Relaxed structures: GeSb2Te4

In GeSb2Te4, every Sb atom was replaced by Sc or Bi. Each began in the structure of GeSb2Te4, and the atoms and the lattice relaxed within its symmetry.

GeSb2Te4 (R-3m), relaxed in PBEsol (SIESTA):
{"group": "R-3m", "cell": {"a": 4.294, "c": 38.812}, "sites": [["Ge", "3a", 0, 0, 0], ["Sb", "6c", 0, 0, 0.1421], ["Te", "6c", 0, 0, 0.2918], ["Te", "6c", 0, 0, 0.4296]]}

GeSc2Te4 (R-3m), unstable to distortion according to a learned potential, relaxed in PBE (VASP):
{"group": "R-3m", "cell": {"a": 3.945, "c": 50.464}, "sites": [["Ge", "3a", 0, 0, 0], ["Sc", "6c", 0, 0, 0.1359], ["Te", "6c", 0, 0, 0.2995], ["Te", "6c", 0, 0, 0.4368]]}

GeSc2Te4 (R-3m), unstable to distortion according to a learned potential, relaxed in PBEsol (SIESTA):
{"group": "R-3m", "cell": {"a": 3.895, "c": 46.87}, "sites": [["Ge", "3a", 0, 0, 0], ["Sc", "6c", 0, 0, 0.1361], ["Te", "6c", 0, 0, 0.2963], ["Te", "6c", 0, 0, 0.4341]]}

GeBi2Te4 (R-3m), relaxed in PBE (VASP):
{"group": "R-3m", "cell": {"a": 4.376, "c": 40.609}, "sites": [["Bi", "6c", 0, 0, 0.1366], ["Ge", "3a", 0, 0, 0], ["Te", "6c", 0, 0, 0.2938], ["Te", "6c", 0, 0, 0.4257]]}

GeBi2Te4 (R-3m), relaxed in PBEsol (SIESTA):
{"group": "R-3m", "cell": {"a": 4.325, "c": 40.157}, "sites": [["Bi", "6c", 0, 0, 0.1379], ["Ge", "3a", 0, 0, 0], ["Te", "6c", 0, 0, 0.2937], ["Te", "6c", 0, 0, 0.4257]]}
